Fe2PtPdNi4 (P4/mmm)

The starting structure is that of Ni3Fe (Pm-3m), with 1/6 of the Ni replaced by Pd and 1/6 of the Ni replaced by Pt in one ordered arrangement.

How was it computed?
VASP relaxed the cell in PBEsol, with PBE PAW potentials (Fe, Ni, Pd, Pt), a 500 eV cutoff, Gaussian smearing of 0.1 eV. That geometry also served for the hybrid HSE06 (our DFT code).

Computing times, on virtual CPUs of a shared AMD EPYC server
Method | k-points | One run
PBEsol (VASP) | 10×10×5 | not given
r2SCAN (our DFT code) | 10×10×5 | 92 s on 1 CPU
HSE06 (our DFT code) | 8×8×4 | 71 s on 8 CPUs
HSE03 (our DFT code) | 8×8×4 | 84 s on 8 CPUs
PBEsol+DMFT (w2dynamics) | 14×14×6 | not given
One run is the wall time to compute the 8-atom cell from scratch, at fixed geometry with those k-points, plus any analysis of its bands, orbitals and charges, which differs between methods. DMFT's k-points and times are for primitive cells, which can have fewer atoms, and one run covers its bands and all the iterations of its loop.

The anisotropy is the energy with the spins across an axis, as a mean over such directions, less that with them along it. Here that axis is the crystal's main axis of symmetry. It is the spin-orbit part alone, with no dipolar or shape energy, for a perfectly ordered crystal at 0 K, from the magnetic force theorem on a finer k-mesh than the one listed (in the first method, 18×18×9). In tests on 17 metals, PBEsol gave the measured sign for 16, but came within a factor of two for only 10. HSE06 tends to make a metal's bands too wide and its moments too large, so a GGA is often nearer to measurement. Bulk Fe2PtPdNi4 was computed with parallel spins. At its relaxed geometry under PBEsol, the lower of two antiparallel starts ends about 35 meV per magnetic atom higher, and no other order was tried.

Where are the atoms?
Tetragonal, P4/mmm (No. 123), with a = 3.633 Å, c = 7.197 Å
Fe 1a (0, 0, 0), 1b (0, 0, 1/2)
Ni 4i (0, 1/2, 0.250)
Pd 1c (1/2, 1/2, 0)
Pt 1d (1/2, 1/2, 1/2)

What does the calculation predict?
Formation energy (eV/atom): PBEsol gives −0.102
Spin moment per atom (μB): PBEsol gives 1.17, HSE06 gives 1.39
Volume per atom (Å³): PBEsol gives 11.87
Magnetocrystalline anisotropy (positive for an easy axis), in meV/atom: PBEsol gives 0.032

It has no band gap in PBEsol, and the states at the Fermi level are mainly Ni d and Fe d. It has none in HSE06 or HSE03 either. Dynamical mean-field theory (PBEsol+DMFT in w2dynamics; U = 6.6 eV and J = 0.82 eV on Fe d; U = 8.5 eV and J = 0.93 eV on Ni d; U = 5.1 eV and J = 0.7 eV on Pd d) describes the paramagnet at 600 K. Such results depend on U and J. The paramagnet is a bad metal, in which d electrons of Fe scatter too strongly to form quasiparticles, so it has no mass enhancement. It has unscreened d moments of up to 2.7 μB.

What is known of its stability?
At 0 K, PBEsol in our DFT code finds no imaginary vibration at the zone centre, though the machine-learned potential SevenNet-0 finds it unstable, with imaginary vibration in a supercell of 32 atoms (down to 27i cm⁻¹).